Relaxed structures: LaGaO3

Hydrostatic pressure was applied to LaGaO3. The atoms and the lattice relaxed at each pressure.

LaGaO3 (R-3c), relaxed in MS1 (VASP):
{"group": "R-3c", "cell": {"a": 5.557, "c": 13.405}, "sites": [["Ga", "6b", 0, 0, 0], ["La", "6a", 0, 0, 0.25], ["O", "18e", 0, 0.4319, 0.25]]}

LaGaO3 (R-3c), at 1.5 GPa, relaxed in HSE06 (VASP):
{"group": "R-3c", "cell": {"a": 5.518, "c": 13.287}, "sites": [["Ga", "6b", 0, 0, 0], ["La", "6a", 0, 0, 0.25], ["O", "18e", 0, 0.4354, 0.25]]}

LaGaO3 (R-3c), at 1.5 GPa, relaxed in PBEsol (Quantum ESPRESSO):
{"group": "R-3c", "cell": {"a": 5.505, "c": 13.226}, "sites": [["Ga", "6b", 0, 0, 0], ["La", "6a", 0, 0, 0.25], ["O", "18e", 0, 0.4348, 0.25]]}

LaGaO3 (R-3c), at 1.5 GPa, relaxed in r2SCAN (VASP):
{"group": "R-3c", "cell": {"a": 5.525, "c": 13.319}, "sites": [["Ga", "6b", 0, 0, 0], ["La", "6a", 0, 0, 0.25], ["O", "18e", 0, 0.4376, 0.25]]}

LaGaO3 (R-3c), at 1.5 GPa, relaxed in MS1 (VASP):
{"group": "R-3c", "cell": {"a": 5.542, "c": 13.362}, "sites": [["Ga", "6b", 0, 0, 0], ["La", "6a", 0, 0, 0.25], ["O", "18e", 0, 0.4326, 0.25]]}

LaGaO3 (R-3c), at 3 GPa, relaxed in HSE06 (VASP):
{"group": "R-3c", "cell": {"a": 5.504, "c": 13.25}, "sites": [["Ga", "6b", 0, 0, 0], ["La", "6a", 0, 0, 0.25], ["O", "18e", 0, 0.4361, 0.25]]}

LaGaO3 (R-3c), at 3 GPa, relaxed in PBEsol (Quantum ESPRESSO):
{"group": "R-3c", "cell": {"a": 5.491, "c": 13.188}, "sites": [["Ga", "6b", 0, 0, 0], ["La", "6a", 0, 0, 0.25], ["O", "18e", 0, 0.4355, 0.25]]}

LaGaO3 (R-3c), at 3 GPa, relaxed in r2SCAN (VASP):
{"group": "R-3c", "cell": {"a": 5.512, "c": 13.283}, "sites": [["Ga", "6b", 0, 0, 0], ["La", "6a", 0, 0, 0.25], ["O", "18e", 0, 0.4382, 0.25]]}

LaGaO3 (R-3c), at 3 GPa, relaxed in MS1 (VASP):
{"group": "R-3c", "cell": {"a": 5.528, "c": 13.318}, "sites": [["Ga", "6b", 0, 0, 0], ["La", "6a", 0, 0, 0.25], ["O", "18e", 0, 0.4334, 0.25]]}

LaGaO3 (R-3c), at 4.5 GPa, relaxed in HSE06 (VASP):
{"group": "R-3c", "cell": {"a": 5.492, "c": 13.217}, "sites": [["Ga", "6b", 0, 0, 0], ["La", "6a", 0, 0, 0.25], ["O", "18e", 0, 0.4366, 0.25]]}

LaGaO3 (R-3c), at 4.5 GPa, relaxed in PBEsol (Quantum ESPRESSO):
{"group": "R-3c", "cell": {"a": 5.477, "c": 13.153}, "sites": [["Ga", "6b", 0, 0, 0], ["La", "6a", 0, 0, 0.25], ["O", "18e", 0, 0.4361, 0.25]]}

LaGaO3 (R-3c), at 4.5 GPa, relaxed in r2SCAN (VASP):
{"group": "R-3c", "cell": {"a": 5.499, "c": 13.248}, "sites": [["Ga", "6b", 0, 0, 0], ["La", "6a", 0, 0, 0.25], ["O", "18e", 0, 0.4387, 0.25]]}

LaGaO3 (R-3c), at 4.5 GPa, relaxed in MS1 (VASP):
{"group": "R-3c", "cell": {"a": 5.504, "c": 13.317}, "sites": [["Ga", "6b", 0, 0, 0], ["La", "6a", 0, 0, 0.25], ["O", "18e", 0, 0.4346, 0.25]]}
